Relaxed structures: BiInSe3

One point defect at a time was put into a sheet of BiInSe3: Se vacancy (next to 3 Bi and 3 In); In vacancy; In-on-Bi antisite. The perfect cell has 35 atoms. Its lattice was held, and the atoms relaxed.

A sheet of BiInSe3, relaxed in PBEsol:
35
Lattice="10.0734 -3.4895 0 -2.0147 10.4686 0 0 0 19.6765" pbc="T T F"
Se 8.059 -2.326 6.519
Se 2.015 1.163 6.519
Se 6.044 1.163 6.519
Se 0 4.653 6.519
Se 4.029 4.653 6.519
Se 8.059 4.653 6.519
Se 2.015 8.142 6.519
In 6.044 -1.163 7.819
In 0 2.326 7.819
In 4.029 2.326 7.819
In 8.059 2.326 7.819
In 2.015 5.816 7.819
In 6.044 5.816 7.819
In 0 9.305 7.819
Se 0 0 9.599
Se 4.029 0 9.599
Se 8.059 0 9.599
Se 2.015 3.49 9.599
Se 6.044 3.49 9.599
Se 0 6.979 9.599
Se 4.029 6.979 9.599
Bi 8.059 -2.326 11.564
Bi 2.015 1.163 11.564
Bi 6.044 1.163 11.564
Bi 0 4.653 11.564
Bi 4.029 4.653 11.564
Bi 8.059 4.653 11.564
Bi 2.015 8.142 11.564
Se 6.044 -1.163 13.163
Se 0 2.326 13.163
Se 4.029 2.326 13.163
Se 8.059 2.326 13.163
Se 2.015 5.816 13.163
Se 6.044 5.816 13.163
Se 0 9.305 13.163

A neutral Se vacancy (next to 3 Bi and 3 In) in a sheet of BiInSe3, 35-atom cell, relaxed in PBEsol:
34
Lattice="10.0734 -3.4895 0 -2.0147 10.4686 0 0 0 19.6765" pbc="T T F"
Se 3.941 4.579 6.432
Se -0.02 4.766 6.432
Se 2.123 8.103 6.432
Se 8.126 -2.374 6.647
Se 1.94 1.129 6.647
Se 6.044 1.163 6.582
Se 8.066 4.735 6.647
In -0.007 2.531 7.784
In 5.871 5.707 7.784
In 2.015 5.816 7.828
In 0.181 9.21 7.784
In 6.067 -1.178 7.874
In 4.006 2.314 7.874
In 8.06 2.353 7.874
Se 3.988 -0.045 9.59
Se 8.118 -0.013 9.59
Se 2.01 3.488 9.588
Se 6.026 3.547 9.59
Se 0.001 6.984 9.588
Se 4.033 6.975 9.588
Bi 8.288 -2.455 11.498
Bi 1.789 1.029 11.498
Bi 8.055 4.915 11.498
Bi 6.044 1.163 11.595
Bi 4.007 4.61 11.602
Bi -0.026 4.693 11.602
Bi 2.063 8.144 11.602
Se 6.093 -1.171 13.078
Se 3.998 2.287 13.078
Se 8.041 2.373 13.078
Se 0.002 2.321 13.186
Se 2.015 5.816 13.198
Se 6.048 5.821 13.186
Se -0.006 9.306 13.186

A neutral In vacancy in a sheet of BiInSe3, 35-atom cell, spin-polarized, relaxed in PBEsol:
34
Lattice="10.0734 -3.4895 0 -2.0147 10.4686 0 0 0 19.6765" pbc="T T F"
Se 6.02 1.155 6.496
Se 8.078 4.636 6.496
Se 4.035 4.677 6.496
Se 2.015 8.142 6.489
Se 8.243 -2.22 6.749
Se 1.83 1.269 6.749
Se 0 4.44 6.749
In 6.059 -1.179 7.798
In 4.009 2.332 7.789
In 8.064 2.306 7.789
In 1.993 5.811 7.798
In 6.059 5.83 7.789
In 0.007 9.326 7.798
Se 4.071 -0.018 9.599
Se 7.998 0.049 9.636
Se 2.088 3.517 9.636
Se 6.044 3.49 9.578
Se 8.046 6.902 9.636
Se -0.005 7.024 9.599
Se 3.993 6.952 9.599
Bi 8.054 -2.333 11.499
Bi 6.1 1.147 11.526
Bi 2.023 1.163 11.499
Bi 3.987 4.612 11.526
Bi -0.004 4.66 11.499
Bi 8.045 4.71 11.526
Bi 2.015 8.142 11.555
Se 6.06 -1.161 13.142
Se 0 2.326 13.081
Se 3.97 2.314 13.144
Se 8.099 2.282 13.144
Se 2.009 5.801 13.142
Se 6.063 5.873 13.144
Se -0.01 9.318 13.142

A neutral In-on-Bi antisite in a sheet of BiInSe3, 35-atom cell, relaxed in PBEsol:
35
Lattice="10.0734 -3.4895 0 -2.0147 10.4686 0 0 0 19.6765" pbc="T T F"
Se 8.1 -2.351 6.517
Se 2.015 1.163 6.527
Se 6.038 1.156 6.549
Se 3.988 4.629 6.517
Se 0.009 4.651 6.549
Se 8.056 4.662 6.549
Se 2.015 8.19 6.517
In 6.087 -1.188 7.803
In 8.059 2.326 7.837
In 6.001 5.791 7.803
In 2.014 5.866 7.803
In 0.015 2.321 7.853
In 4.017 2.316 7.853
In -0.003 9.321 7.853
Se 8.044 -0.015 9.593
Se 6.038 3.509 9.593
Se 0.02 6.974 9.593
Se 4.029 6.979 9.563
Se 0.106 0.057 9.679
Se 3.927 0.064 9.679
Se 2.011 3.369 9.679
In 2.015 1.163 11.484
Bi 8.08 -2.331 11.569
Bi 6.027 1.173 11.568
Bi 0 4.633 11.568
Bi 4.015 4.637 11.569
Bi 8.076 4.662 11.568
Bi 2.008 8.163 11.569
Se 0.083 2.273 13.064
Se 3.942 2.282 13.064
Se 0.005 9.404 13.064
Se 6.057 -1.156 13.159
Se 8.059 2.326 13.166
Se 2.002 5.824 13.159
Se 6.043 5.801 13.159
